Computed properties of Lu2NbVO8 (C2)

This crystal was modelled from LuNbO4 (C2/c) by replacing 50% of the Nb by V in an ordered pattern.

How was it computed?
PBEsol: plane-wave DFT (VASP), gave the structure
HSE06: hybrid DFT (VASP), at the PBEsol geometry
CHGNet 0.3.0+D3(BJ): machine-learned potential, relaxed for itself

Computing times, on virtual CPUs of a shared Intel Xeon server
Method | k-points | One run
PBEsol (VASP) | 5×5×7 | 4.9 min on 2 CPUs
r2SCAN (VASP) | 5×5×7 | 8.9 min on 2 CPUs
MS-PBEl (VASP) | 5×5×7 | 8.2 min on 2 CPUs
r2SCANh (VASP) | 3×3×4 | 16 min on 16 CPUs
HSE06 (VASP) | 3×3×4 | 28 min on 16 CPUs
HSE06+BSE (VASP) | 5×5×7 | 51 min on 16 CPUs
CHGNet 0.3.0+D3(BJ) | n/a | under 1 s on 1 CPU
One run is the wall time to compute the 12-atom cell from scratch, at fixed geometry with those k-points, plus any analysis of its bands, orbitals and charges, which differs between methods. The time of a method with +BSE in its name includes its semilocal bands and screening, but not the run whose gap it borrows.

Where are the atoms?
The crystal is monoclinic, C2 (No. 5), with a = 7.064 Å, b = 10.844 Å, c = 5.010 Å, β = 133.9°. Its sites are O 4c (0.338, 0.7895, 0.108), 4c (0.337, 0.2089, 0.573), 4c (0.267, 0.0379, 0.090), 4c (0.275, 0.4622, 0.449); V 2b (0, 0.6208, 1/2); Nb 2a (0, 0.3823, 0); Lu 2b (0, 0.1258, 1/2), 2a (0, 0.8741, 0). Lu has 8 O at 2.23 to 2.40 Å; Nb has 4 O at 1.86 to 1.88 Å; V has 4 O at 1.72 to 1.75 Å.

What does the calculation predict?
Property | Method and value
Band gap (eV) | PBEsol gives 2.61, HSE06 gives 4.20
Formation energy (eV/atom) | PBEsol gives −3.138
Volume per atom (Å³) | PBEsol gives 11.53, CHGNet 0.3.0+D3(BJ) gives 11.67
Bulk modulus (GPa) | CHGNet 0.3.0+D3(BJ) gives 150
Harmonic-mean electron mass (m_e) | PBEsol gives 2.623

In PBEsol the gap is direct; the valence edge is mainly O p; the conduction edge is mainly V d.

What is known of its stability?
At 0 K, CHGNet 0.3.0+D3(BJ) finds no imaginary vibration in a supercell of 24 atoms. Its PBEsol energy of mixing from LuNbO4 and LuVO4 in the C2/c structure is +8 meV/atom.